Monoclinic NaAuCl4 from first principles

NaAuCl4 was modelled from RbAuCl4 (C2/c) by replacing Rb by Na.

Structure relaxed by r2SCAN in the program VASP. Also run on that structure: the hybrid HSE06 (VASP). Relaxed separately: PBEsol (VASP) and the machine-learned potential MACE-MPA-0.

Computing times, on virtual CPUs of a shared Intel Xeon server
Method | k-points | One run
r2SCAN (VASP) | 5×5×3 | 6.1 min on 2 CPUs
PBEsol (VASP) | 5×5×3 | 2.7 min on 2 CPUs
SCAN (VASP) | 5×5×3 | 8.5 min on 2 CPUs
SCAN+rVV10 (VASP) | 5×5×3 | 7.6 min on 2 CPUs
TPSSh (VASP) | 3×3×2 | 6 min on 16 CPUs
HSE06 (VASP) | 3×3×2 | 5.1 min on 16 CPUs
MACE-MPA-0 | n/a | under 1 s on 1 CPU
One run is the wall time to compute the 12-atom cell from scratch, at fixed geometry with those k-points, plus any analysis of its bands, orbitals and charges, which differs between methods.

The cell's proportions changed by 86% as it relaxed.

The crystal is monoclinic (C2/c). Its primitive cell in POSCAR format:
NaAuCl4
1.0
6.2966 -2.0858 -1.2603
6.2966 2.0858 -1.2603
-4.0226 0 12.7122
Cl Na Au
8 2 2
Direct
0.8219 0.2687 0.4085
0.1781 0.7313 0.5915
0.7313 0.1781 0.0915
0.2687 0.8219 0.9085
0.1985 0.3183 0.1471
0.8015 0.6817 0.8529
0.6817 0.8015 0.3529
0.3183 0.1985 0.6471
0.7216 0.2784 0.75
0.2784 0.7216 0.25
0 0.5 0.5
0.5 0 0

Na has 6 Cl at 2.80 to 2.83 Å; Au has 4 Cl at 2.31 Å.

At 0 K, MACE-MPA-0 finds no imaginary vibration in a supercell of 48 atoms.

Property | Method and value
Band gap (eV) | r2SCAN gives 1.89, HSE06 gives 2.91, PBEsol gives 1.70
Formation energy (eV/atom) | r2SCAN gives −1.016, PBEsol gives −0.879, MACE-MPA-0 gives −0.961
Volume per atom (Å³) | r2SCAN gives 26.06, PBEsol gives 25.71, MACE-MPA-0 gives 29.10
Bulk modulus (GPa) | MACE-MPA-0 gives 8
Harmonic-mean electron mass (m_e) | r2SCAN gives 1.407, PBEsol gives 1.469

In r2SCAN the gap is nearly direct; the valence edge is mainly Cl p and Au d; the conduction edge is mainly Cl p and Au d.